Relaxed structures: CdSO4

Superlattices of CdSO4 and CdSeO4 were built with (001) interfaces. Each has n planes of S and then n of Se, and n was varied. Indices refer to the conventional cell of the ordered crystal (Cmcm). Each stands free: its atoms and lattice relaxed, so the two kinds of layer share one in-plane lattice. The two pure crystals are given unstrained, in the same structure.

CdSO4 (Cmcm), relaxed in PBE (VASP):
{"group": "Cmcm", "cell": {"a": 5.394, "b": 8.432, "c": 7.314}, "sites": [["Cd", "4a", 0, 0, 0], ["O", "8f", 0, 0.2602, 0.5803], ["O", "8g", 0.2271, 0.4599, 0.75], ["S", "4c", 0, 0.354, 0.75]]}

Cd2SeSO8 (Amm2), 1 + 1 superlattice, relaxed in PBE (VASP):
{"group": "Amm2", "cell": {"a": 7.356, "b": 5.56, "c": 8.53}, "sites": [["Cd", "4c", 0.2562, 0, 0.9957], ["O", "4c", 0.1941, 0, 0.2561], ["O", "4c", 0.3317, 0, 0.7378], ["O", "4d", 0, 0.2463, 0.4718], ["O", "4e", 0.5, 0.221, 0.5394], ["S", "2b", 0.5, 0, 0.6438], ["Se", "2a", 0, 0, 0.3546]]}

CdSeO4 (Cmcm), relaxed in PBE (VASP):
{"group": "Cmcm", "cell": {"a": 5.706, "b": 8.692, "c": 7.382}, "sites": [["Cd", "4a", 0, 0, 0], ["O", "8f", 0, 0.2566, 0.5579], ["O", "8g", 0.2409, 0.471, 0.75], ["Se", "4c", 0, 0.3557, 0.75]]}
